Relaxed structures: Ag3Cu3Sb2

In Ag3Cu3Sb2, every Ag atom was replaced by Ni, Pd, In or Au. Each began in the structure of Ag3Cu3Sb2, and the atoms and the lattice relaxed within its symmetry.

Ag3Cu3Sb2 (Pmm2), relaxed in LDA (VASP):
{"group": "Pmm2", "cell": {"a": 4.246, "b": 5.656, "c": 5.45}, "sites": [["Ag", "1b", 0, 0.5, 0.6996], ["Ag", "2h", 0.5, 0.2429, 0.8711], ["Cu", "1c", 0.5, 0, 0.2857], ["Cu", "2g", 0, 0.2352, 0.167], ["Sb", "1a", 0, 0, 0.6118], ["Sb", "1d", 0.5, 0.5, 0.3268]]}

In3Cu3Sb2 (Pmm2), unstable to distortion according to a learned potential, relaxed in LDA (VASP):
{"group": "Pmm2", "cell": {"a": 3.906, "b": 5.669, "c": 7.398}, "sites": [["Cu", "1c", 0.5, 0, 0.2758], ["Cu", "2g", 0, 0.2422, 0.182], ["In", "1b", 0, 0.5, 0.6709], ["In", "2h", 0.5, 0.2426, 0.927], ["Sb", "1a", 0, 0, 0.5099], ["Sb", "1d", 0.5, 0.5, 0.3253]]}

Pd3Cu3Sb2 (Pmm2), held on the lattice of Ag3Cu3Sb2, relaxed in LDA (VASP):
{"group": "Pmm2", "cell": {"a": 4.244, "b": 5.655, "c": 5.455}, "sites": [["Cu", "1c", 0.5, 0, 0.2857], ["Cu", "2g", 0, 0.2241, 0.1769], ["Pd", "1b", 0, 0.5, 0.6255], ["Pd", "2h", 0.5, 0.2507, 0.8714], ["Sb", "1a", 0, 0, 0.6751], ["Sb", "1d", 0.5, 0.5, 0.3172]]}
